ZnGa2SnO6 (R3)

ZnGa2SnO6 was built from ZnIn2SnO6 (R3) by replacing In by Ga.

How was it computed?
Structure relaxed by HSE06 in the program VASP. Also run on that structure: mBJ (VASP). Relaxed separately: r2SCAN (VASP) and the machine-learned potential MACE-MPA-0.

Computing times, on virtual CPUs of a shared Intel Xeon server
Method | k-points | One run
HSE06 (VASP) | 3×3×3 | 4.6 min on 12 CPUs
r2SCAN (VASP) | 5×5×5 | 4.8 min on 2 CPUs
mBJ (VASP) | 5×5×5 | 3.1 min on 1 CPU
TASK (VASP) | 5×5×5 | 5.8 min on 1 CPU
DD-r2SCANH (VASP) | 3×3×3 | 4.1 min on 6 CPUs
HSE06+BSE (VASP) | 5×5×5 | 11 min on 16 CPUs
MACE-MPA-0 | n/a | under 1 s on 1 CPU
One run is the wall time to compute the 10-atom cell from scratch, at fixed geometry with those k-points, plus any analysis of its bands, orbitals and charges, which differs between methods. One run of DD-r2SCANH (VASP) leaves out the run for its permittivity. Semilocal runs correct the energies, forces and stresses of HSE06 (VASP) for a coarse k-mesh, and a single run's time leaves them out. The time of a method with +BSE in its name includes its semilocal bands and screening, but not the run whose gap it borrows.

Optical values are for the mean permittivity over polarisations, from direct transitions, broadened by 0.1 eV or more, and lack excitons, local fields and phonons. They have a k-mesh of their own (10×10×10), which can leave them a few per cent off. For HSE06 they come from its own bands, often on a coarser mesh. The onset of absorption is not the band gap. In tests on known crystals, it was typically 23% too low in PBEsol and 8% too low in r2SCAN, but 9% too high with the hybrid HSE06. In tests on transparent crystals, the index at 589 nm was typically 11% too high in PBEsol and 6% too high in r2SCAN, and 3 or 4% off with the hybrid HSE06. The HSE06 k-mesh is coarse, which can put its gap about 0.1 eV off.

Where are the atoms?
The crystal is trigonal (R3). Its primitive cell in fractional coordinates:
a, b, c = 5.461, 5.461, 5.461 Å; α, β, γ = 56.12°, 56.12°, 56.12°
O 0.0751 0.6705 0.4096
O 0.6705 0.4096 0.0751
O 0.4096 0.0751 0.6705
O 0.1804 0.5686 0.9002
O 0.5686 0.9002 0.1804
O 0.9002 0.1804 0.5686
Zn 0.0006 0.0006 0.0006
Ga 0.7818 0.7818 0.7818
Ga 0.2803 0.2803 0.2803
Sn 0.4904 0.4904 0.4904

Zn has 6 O at 2.03 to 2.26 Å; Ga has 6 O at 1.93 to 2.10 Å; Sn has 6 O at 2.02 to 2.11 Å.

What does the calculation predict?
Property | HSE06 | r2SCAN | MACE-MPA-0 | mBJ
Band gap (eV) | 3.74 | 2.49 | n/a | 3.62
Formation energy (eV/atom) | −1.767 | −1.910 | −1.811 | n/a
Volume per atom (Å³) | 10.48 | 10.51 | 10.88 | n/a
Onset of strong absorption (10 per μm), in eV | 5.22 | 4.19 | n/a | 5.23
Reflectance at 589 nm (%) | 9.7 | 12.0 | n/a | 8.5
Refractive index at 589 nm | 1.90 | 2.06 | n/a | 1.82

In HSE06 the gap is indirect; the conduction edge is mainly O s, Ga s and Sn s. Excitons were added by the Bethe-Salpeter equation (HSE06+BSE, in VASP), on r2SCAN bands moved rigidly to the gap of HSE06. The equation's k-mesh and limited bands can put its refractive index 5% off, or 10% near the absorption edge. HSE06's gap is often 1 to 3 eV too narrow in a wide-gap crystal, and about 1 eV in a thin film, which puts the excitons too low by as much, and an index up to 15% too high. In HSE06+BSE, the mean refractive index at 589 nm is 2.10.

What is known of its stability?
At 0 K, MACE-MPA-0 finds no imaginary vibration in a supercell of 80 atoms.